Computed properties of Si8C3Ge5 (Cm)

The starting structure is that of SiGe (F-43m), with 3/8 of the Ge replaced by C in one ordered arrangement.

Structure relaxed by PBEsol in the program VASP. Relaxed separately: the machine-learned potential PET-OMat-S.

Computing times, on virtual CPUs of a shared server
Method | k-points | One run
PBEsol (VASP) | 8×5×8 | not given
MS2 (GPAW) | 8×5×8 | 19 min on 8 CPUs
PET-OMat-S | n/a | under 1 s on 1 CPU
One run is the wall time to compute the 16-atom cell from scratch, at fixed geometry with those k-points, plus any analysis of its bands, orbitals and charges, which differs between methods.

The density of states is a broadened average over interpolated bands, and can be 20% or more from the value at the Fermi level itself. The formation energy's elemental references include diamond-cubic C.

Monoclinic, Cm (No. 8), with a = 23.852 Å, b = 3.515 Å, c = 6.431 Å, β = 95.4°
C 2a (0.0399, 0, 0.319), 2a (0.5365, 0, 0.899), 2a (0.6461, 0, 0.216)
Si 2a (0.0126, 0, 0.017), 2a (0.5213, 0, 0.466), 2a (0.6154, 0, 0.921), 2a (0.7268, 0, 0.244), 2a (0.8794, 0, 0.619), 2a (0.1198, 0, 0.339), 2a (0.2454, 0, 0.753), 2a (0.3728, 0, 0.137)
Ge 2a (0.7794, 0, 0.571), 2a (0.9119, 0, 0.968), 2a (0.1474, 0, 0.713), 2a (0.2734, 0, 0.103), 2a (0.4220, 0, 0.464)

Formation energy (eV/atom): PBEsol gives 0.285, PET-OMat-S gives 0.294
Volume per atom (Å³): PBEsol gives 16.77, PET-OMat-S gives 17.02
Bulk modulus (GPa): PET-OMat-S gives 90
Density of states within 0.4 eV of E_F (states/eV per atom): PBEsol gives 0.16

It has no band gap in PBEsol, and the states at the Fermi level are mainly Ge p and Si p. The tight-binding model GFN1-xTB disagrees on the volume per atom, giving 18.46 Å³.

At 0 K, PET-OMat-S finds no imaginary vibration in a supercell of 64 atoms. In PBEsol it is unstable against its elements.